Relaxed structures: MgHg2N2

One point defect at a time was put into MgHg2N2: N vacancy; Hg vacancy. The perfect cell has 35 atoms. Its lattice was held, and the atoms relaxed.

MgHg2N2 (P-3m1), relaxed in r2SCAN (VASP):
{"group": "P-3m1", "cell": {"a": 3.394, "c": 7.125}, "sites": [["Hg", "2d", "1/3", "2/3", 0.8431], ["Mg", "1b", 0, 0, 0.5], ["N", "2d", "1/3", "2/3", 0.3419]]}

A neutral N vacancy in MgHg2N2 (P-3m1), 35-atom cell, relaxed in r2SCAN (VASP):
{"group": "P3", "cell": {"a": 8.98, "c": 7.125}, "sites": [["Hg", "1b", "1/3", "2/3", 0.8468], ["Hg", "1c", "2/3", "1/3", 0.1531], ["Hg", "3d", 0.0492, 0.8067, 0.8443], ["Hg", "3d", 0.1193, 0.6245, 0.1741], ["Hg", "3d", 0.2386, 0.0559, 0.1522], ["Hg", "3d", 0.4831, 0.0992, 0.8397], ["Mg", "1a", 0, 0, 0.506], ["Mg", "3d", 0.123, 0.4056, 0.5185], ["Mg", "3d", 0.4274, 0.2889, 0.4984], ["N", "1c", "2/3", "1/3", 0.6423], ["N", "3d", 0.056, 0.8107, 0.3378], ["N", "3d", 0.1016, 0.6193, 0.6446], ["N", "3d", 0.2386, 0.0557, 0.6624], ["N", "3d", 0.4758, 0.0888, 0.331]]}

A neutral N vacancy in MgHg2N2 (P-3m1), 35-atom cell, relaxed in PBE (VASP):
{"group": "P3", "cell": {"a": 9.085, "c": 7.192}, "sites": [["Hg", "1b", "1/3", "2/3", 0.8448], ["Hg", "1c", "2/3", "1/3", 0.1554], ["Hg", "3d", 0.0487, 0.8065, 0.8432], ["Hg", "3d", 0.1186, 0.6247, 0.1739], ["Hg", "3d", 0.2384, 0.0551, 0.1547], ["Hg", "3d", 0.4831, 0.0994, 0.8383], ["Mg", "1a", 0, 0, 0.5066], ["Mg", "3d", 0.1233, 0.4061, 0.5187], ["Mg", "3d", 0.4274, 0.289, 0.4987], ["N", "1c", "2/3", "1/3", 0.6406], ["N", "3d", 0.0562, 0.8105, 0.3393], ["N", "3d", 0.1018, 0.6193, 0.6428], ["N", "3d", 0.2385, 0.0554, 0.6623], ["N", "3d", 0.4759, 0.0882, 0.3314]]}

A neutral Hg vacancy in MgHg2N2 (P-3m1), 35-atom cell, relaxed in r2SCAN (VASP):
{"group": "P3", "cell": {"a": 8.98, "c": 7.125}, "sites": [["Hg", "1c", "2/3", "1/3", 0.1548], ["Hg", "3d", 0.0573, 0.8018, 0.8438], ["Hg", "3d", 0.0932, 0.6196, 0.1546], ["Hg", "3d", 0.2363, 0.0448, 0.1579], ["Hg", "3d", 0.476, 0.0815, 0.8424], ["Mg", "1a", 0, 0, 0.5097], ["Mg", "3d", 0.1519, 0.4406, 0.5065], ["Mg", "3d", 0.4297, 0.2787, 0.5019], ["N", "1b", "1/3", "2/3", 0.3214], ["N", "1c", "2/3", "1/3", 0.6692], ["N", "3d", 0.047, 0.811, 0.3461], ["N", "3d", 0.08, 0.6172, 0.6392], ["N", "3d", 0.2361, 0.0423, 0.667], ["N", "3d", 0.4759, 0.0948, 0.3418]]}

A neutral Hg vacancy in MgHg2N2 (P-3m1), 35-atom cell, relaxed in PBE (VASP):
{"group": "P3", "cell": {"a": 9.085, "c": 7.192}, "sites": [["Hg", "1c", "2/3", "1/3", 0.1566], ["Hg", "3d", 0.057, 0.801, 0.8423], ["Hg", "3d", 0.0918, 0.6193, 0.1567], ["Hg", "3d", 0.2361, 0.0448, 0.1596], ["Hg", "3d", 0.4763, 0.0812, 0.8408], ["Mg", "1a", 0, 0, 0.5108], ["Mg", "3d", 0.152, 0.4409, 0.5057], ["Mg", "3d", 0.4297, 0.278, 0.5024], ["N", "1b", "1/3", "2/3", 0.3182], ["N", "1c", "2/3", "1/3", 0.6694], ["N", "3d", 0.0476, 0.8116, 0.3477], ["N", "3d", 0.0796, 0.6173, 0.6355], ["N", "3d", 0.236, 0.0417, 0.6677], ["N", "3d", 0.4757, 0.095, 0.3428]]}
